Crystal record: Ti4S5 (I4/m)

Ti4S5 was modelled from Ti4O5 (I4/m) by replacing O by S.

Method
Our DFT code relaxed the cell in r2SCAN, with our DFT code's soft PAW datasets, plane waves to 500 eV, Gaussian smearing of 0.1 eV. A copy was also relaxed with PBEsol (our DFT code) and the machine-learned potential MACE-MPA-0.

Computing times, on virtual CPUs of a shared AMD EPYC server
Method | k-points | One run
r2SCAN (our DFT code) | 8×8×8 | 52 s on 1 CPU
PBEsol (our DFT code) | 8×8×8 | 39 s on 1 CPU
r2SCAN (our DFT code, second run) | 8×8×8 | 29 s on 1 CPU
TM (VASP) | 8×8×8 | not given
MACE-MPA-0 | n/a | under 1 s on 1 CPU
One run is the wall time to compute the 9-atom cell from scratch, at fixed geometry with those k-points, plus any analysis of its bands, orbitals and charges, which differs between methods.

A machine-learned potential finds that this structure, once disturbed, distorts and gains at least 10 meV per atom. The formation energy's elemental references include the S8 molecule. The density of states is a broadened average over interpolated bands, and can be 20% or more from the value at the Fermi level itself.

Structure
The crystal is tetragonal (I4/m). Its primitive cell in JSON:
{"lattice_angstrom": [[-3.872, 3.872, 2.4702], [3.872, -3.872, 2.4702], [3.872, 3.872, -2.4702]], "species": ["S", "S", "S", "S", "S", "Ti", "Ti", "Ti", "Ti"], "fractional": [[0.0, 0.0, 0.0], [0.2034, 0.5938, 0.7972], [0.7966, 0.4062, 0.2028], [0.4062, 0.2034, 0.6096], [0.5938, 0.7966, 0.3904], [0.0959, 0.2904, 0.3862], [0.9041, 0.7096, 0.6138], [0.7096, 0.0959, 0.8055], [0.2904, 0.9041, 0.1945]]}

Stability
At 0 K, r2SCAN finds it unstable, with imaginary vibration at the zone centre (down to 50i cm⁻¹).

Properties
Property | Method and value
Formation energy (eV/atom) | r2SCAN gives −1.568, PBEsol gives −1.492, MACE-MPA-0 gives −1.345
Volume per atom (Å³) | r2SCAN gives 16.46, PBEsol gives 15.62, MACE-MPA-0 gives 15.84
Density of states at E_F (states/eV per atom) | r2SCAN gives 0.76, PBEsol gives 0.69
Highest phonon at Γ (cm⁻¹) | r2SCAN gives 394, MACE-MPA-0 gives 279

It has no band gap in r2SCAN, and the states at the Fermi level are mainly Ti d.